Crystal record: EuFe4Al8 (I4/mmm)

The starting structure is Materials Project mp-569200.

Method
VASP relaxed the atoms and the lattice in PBE+U, with PBE PAW potentials (Al, Fe_pv, Eu), a 520 eV cutoff, Gaussian smearing of 0.1 eV, U = 6 eV on Eu f and 6×6×6 k-points along the computed cell's own vectors. The spins are collinear and spin–orbit coupling is left out, so no moment has an orbital part. An atom's moment is the part within a sphere round it, so the atoms' moments needn't add up to the cell's. In a test, such moments on V to Ni lay typically 0.2 to 0.4 μB from measured ordered moments. In a test, a search of spin orders like the one below ended with antiparallel spins for three in four known antiferromagnets, and with parallel ones for seven in eight ferromagnets.

Computing times, on virtual CPUs of a shared Intel Xeon server
Method | k-points | Work | Runs | Total CPU time
PBE+U (VASP) | 6×6×6 | 1 cell of 13 atoms, relaxed | 5 | 9.3 h
A total includes any relaxation, mostly from another method's geometry, and further runs for band edges, spin states, other properties or references, whose cells and meshes can differ.

The PBE+U formation energy is against the pure elements, each relaxed by the same method, and has no fitted corrections. In a test on known compounds, such values lay typically 0.05 eV per atom from measured enthalpies, and over 0.18 in one case of ten. It doesn't show whether the crystal is stable against other compounds.

Structure
The crystal is tetragonal (I4/mmm). Its 13-atom cell in POSCAR format:
EuFe4Al8
1.0
-4.3963 4.3963 2.5274
4.3963 -4.3963 2.5274
4.3963 4.3963 -2.5274
Al Fe Eu
8 4 1
Direct
0 0.3403 0.3403
0.6597 0 0.6597
0.5 0.7257 0.2257
0.2743 0.5 0.7743
0.5 0.2743 0.7743
0 0.6597 0.6597
0.7257 0.5 0.2257
0.3403 0 0.3403
0 0.5 0
0 0 0.5
0.5 0 0
0.5 0.5 0.5
0 0 0

Spin moments in μB, in the same order of atoms:
PBE+U: 0.02 0.02 0.02 0.02 0.02 0.02 0.02 0.02 −1.62 −1.62 −1.62 −1.62 6.68

Results
Property | Method and value
Net spin moment of the 13-atom cell | PBE+U gives 0.96 μB
Formation energy | PBE+U gives −0.332 eV/atom
Volume | PBE+U gives 15.03 Å³ per atom

In PBE+U the state given has antiparallel spins that don't cancel, and no gap or one of under 0.1 eV. Its spins started with sizes of 3 μB on Fe and 7 μB on Eu. The crystal was first relaxed from a start with the spin of Eu opposed to those of the 3d metals, and two other patterns of signs were then tried at that geometry. The first state is the one given. The nearest other had parallel spins, with a net moment of 13.02 μB for this cell, and lay 9 meV per atom of Eu or Fe above it. So small a difference leaves the true order open. The relaxation kept the symmetry of the atoms and their starting spins. Any distortions of under 0.02 Å were then averaged out.